Relaxed structures: MgZrPd

One point defect at a time was put into MgZrPd: Mg vacancy; Pd-on-Mg antisite; Pd vacancy (6-fold site). The perfect cell has 27 atoms. Its lattice was held, and the atoms relaxed.

A neutral Mg vacancy in MgZrPd (P31m), 27-atom cell, relaxed in r2SCAN:
26
Lattice="-3.6977 -6.4047 3.6057 7.3955 0 3.6057 -3.6977 6.4047 3.6057" pbc="T T T"
Zr -1.893 -2.882 1.896
Zr 3.442 0.198 1.896
Zr -1.695 2.937 2.054
Mg 0.757 -1.312 2.973
Mg -1.926 0.054 3.656
Mg 0.916 1.695 3.656
Pd -2.79 4.833 3.71
Pd -3.77 -2.123 3.933
Pd 3.723 2.203 3.933
Mg -2.842 -4.958 4.096
Mg 5.715 -0.018 4.096
Pd 0.163 -0.282 5.282
Zr -1.613 2.793 5.303
Zr 2.09 -3.62 5.459
Zr -1.33 -2.662 5.457
Zr 2.971 -0.18 5.457
Zr -4.624 0.077 5.6
Zr 2.245 4.043 5.6
Mg -1.805 0.105 7.014
Mg 0.811 1.616 7.014
Pd -3.709 2.233 7.104
Pd -0.079 4.328 7.104
Pd -3.59 -2.005 7.282
Pd 3.531 2.106 7.282
Mg 0.858 -1.486 7.425
Pd -0.207 0.359 9.132

A neutral Mg vacancy in MgZrPd (P31m), 27-atom cell, relaxed in PBEsol:
26
Lattice="-3.695 -6.3999 3.5246 7.39 0 3.5246 -3.695 6.3999 3.5246" pbc="T T T"
Zr -1.907 -2.85 1.855
Zr 3.422 0.227 1.855
Zr -1.677 2.905 2.018
Mg 0.767 -1.328 2.878
Mg -1.938 0.044 3.587
Mg 0.93 1.7 3.587
Pd -2.785 4.824 3.583
Pd -3.758 -2.119 3.877
Pd 3.714 2.195 3.877
Mg -2.842 -4.933 4.003
Mg 5.694 -0.005 4.003
Pd 0.17 -0.295 5.164
Zr -1.596 2.765 5.19
Zr 2.079 -3.6 5.313
Zr -1.307 -2.666 5.337
Zr 2.962 -0.201 5.337
Zr -4.634 0.071 5.48
Zr 2.255 4.048 5.48
Mg -1.822 0.094 6.847
Mg 0.829 1.625 6.847
Pd -3.712 2.236 6.911
Pd -0.08 4.333 6.911
Pd -3.601 -2.004 7.132
Pd 3.536 2.117 7.132
Mg 0.869 -1.506 7.283
Pd -0.213 0.37 8.921

A neutral Pd-on-Mg antisite in MgZrPd (P31m), 27-atom cell, relaxed in r2SCAN:
27
Lattice="-3.6977 -6.4047 3.6057 7.3955 0 3.6057 -3.6977 6.4047 3.6057" pbc="T T T"
Zr -1.422 -2.526 1.701
Zr 2.898 -0.032 1.701
Pd -0.073 0.127 1.788
Zr -1.56 2.703 1.908
Mg -2.803 -4.731 3.518
Mg 5.499 0.062 3.518
Mg 0.906 -1.569 3.569
Mg -1.88 -0.019 3.678
Mg 0.956 1.619 3.678
Pd -3.721 2.009 3.705
Pd 0.121 4.227 3.705
Pd -2.672 4.628 3.689
Zr 2.139 -3.704 5.328
Zr -1.517 -2.699 5.411
Pd 0.027 -0.047 5.438
Zr 3.096 -0.036 5.411
Zr -1.565 2.71 5.389
Zr -4.464 -0.144 5.497
Zr 2.357 3.794 5.497
Pd -3.727 2.149 7.129
Pd 0.003 4.302 7.129
Pd 0.018 -4.252 7.209
Pd 3.674 -2.142 7.209
Mg 0.95 -1.646 7.183
Mg -1.888 0.013 7.216
Mg 0.933 1.641 7.216
Pd 0.017 -0.029 8.992

A neutral Pd-on-Mg antisite in MgZrPd (P31m), 27-atom cell, relaxed in PBEsol:
27
Lattice="-3.695 -6.3999 3.5246 7.39 0 3.5246 -3.695 6.3999 3.5246" pbc="T T T"
Zr -1.404 -2.496 1.671
Zr 2.864 -0.032 1.671
Pd -0.068 0.117 1.725
Zr -1.552 2.688 1.844
Mg -2.779 -4.701 3.428
Mg 5.461 0.056 3.428
Mg 0.914 -1.584 3.505
Mg -1.906 -0.004 3.57
Mg 0.956 1.648 3.57
Pd -2.651 4.592 3.617
Pd -3.714 2.014 3.666
Pd 0.113 4.224 3.666
Zr 2.156 -3.734 5.205
Zr -1.546 -2.64 5.277
Pd 0.002 -0.003 5.318
Zr 3.059 0.018 5.277
Zr -1.54 2.668 5.298
Zr -4.462 -0.185 5.377
Zr 2.391 3.771 5.377
Pd 0.008 -4.249 6.993
Pd 3.676 -2.131 6.993
Mg 0.959 -1.66 6.987
Pd -3.725 2.139 6.983
Pd 0.01 4.296 6.983
Mg -1.91 -0.001 7.086
Mg 0.956 1.654 7.086
Pd 0.038 -0.066 8.81

A neutral Pd vacancy (6-fold site) in MgZrPd (P31m), 27-atom cell, relaxed in r2SCAN:
{"group": "R3m", "cell": {"a": 12.809, "c": 10.817}, "sites": [["Mg", "9b", 0.1576, 0.0788, 0.974], ["Mg", "9b", 0.162, 0.081, 0.3402], ["Mg", "9b", 0.1647, 0.0823, 0.6857], ["Pd", "3a", 0, 0, 0.1594], ["Pd", "3a", 0, 0, 0.5122], ["Pd", "18c", 0.0035, 0.3355, 0.9994], ["Zr", "9b", 0.0306, 0.5153, 0.4966], ["Zr", "9b", 0.0641, 0.532, 0.8307], ["Zr", "9b", 0.0655, 0.5328, 0.1723]]}

A neutral Pd vacancy (6-fold site) in MgZrPd (P31m), 27-atom cell, relaxed in PBEsol:
{"group": "R3m", "cell": {"a": 12.8, "c": 10.574}, "sites": [["Mg", "9b", 0.1585, 0.0793, 0.9748], ["Mg", "9b", 0.1648, 0.0824, 0.3409], ["Mg", "9b", 0.1663, 0.0831, 0.6843], ["Pd", "3a", 0, 0, 0.161], ["Pd", "3a", 0, 0, 0.5114], ["Pd", "18c", 0.0033, 0.3351, 0.9993], ["Zr", "9b", 0.0336, 0.5168, 0.4961], ["Zr", "9b", 0.0657, 0.5328, 0.1721], ["Zr", "9b", 0.0658, 0.5329, 0.8313]]}
